NaLa2TlSeS3 (Pm)

This crystal was derived from NaLa2TlTe4 (P2/m) by replacing Te by Se, then replacing 75% of the Se by S in an ordered pattern.

How was it computed?
Structure relaxed by PBEsol in the program VASP. Relaxed separately: the hybrid HSE06 (VASP) and the machine-learned potential PET-OMat-S.

Computing times, on virtual CPUs of a shared Intel Xeon server
Method | k-points | One run
PBEsol (VASP) | 4×6×4 | 3.6 min on 1 CPU
r2SCAN (VASP) | 4×6×4 | 5.2 min on 2 CPUs
HSE06 (VASP) | 2×4×2 | 2.3 min on 16 CPUs
PET-OMat-S | n/a | under 1 s on 1 CPU
One run is the wall time to compute the 8-atom cell from scratch, at fixed geometry with those k-points, plus any analysis of its bands, orbitals and charges, which differs between methods. Semilocal runs correct the energies, forces and stresses of HSE06 (VASP) for a coarse k-mesh, and a single run's time leaves them out.

Spin-orbit coupling is left out of the properties listed below, though the crystal holds Tl. The formation energy's elemental references include the S8 molecule. The HSE06 k-mesh is coarse, which can put its gap about 0.05 eV off.

Where are the atoms?
The crystal is monoclinic (Pm). Its primitive cell in extended XYZ format, in Å:
8
Lattice="7.3569 0 0.0671 0 4.2565 0 -2.4017 0 7.0186" pbc="T T T"
Na -2.357 0 7.001
S -0.033 0 5.032
S 1.256 2.128 2.059
S 3.734 2.128 5.092
Se 4.959 0 1.924
La -1.18 2.128 3.547
La 2.457 0 3.598
Tl 1.226 2.128 7.042

What does the calculation predict?
Band gap (eV): PBEsol gives 1.39, HSE06 gives 2.27
Formation energy (eV/atom): PBEsol gives −1.631, HSE06 gives −1.815, PET-OMat-S gives −1.660
Volume per atom (Å³): PBEsol gives 27.56, HSE06 gives 28.71, PET-OMat-S gives 28.96
Bulk modulus (GPa): PBEsol gives 41, PET-OMat-S gives 36

In PBEsol the gap is indirect; the valence edge is mainly S p, Tl s and Se p; the conduction edge is mainly La d. LDA in the program GPAW has no result, as it didn't converge within the allowed steps.

What is known of its stability?
At 0 K, PBEsol finds no imaginary vibration at the zone centre. Its PBEsol energy of mixing from NaLa2TlSe4 and NaLa2TlS4 in the P2/m structure is +4 meV/atom.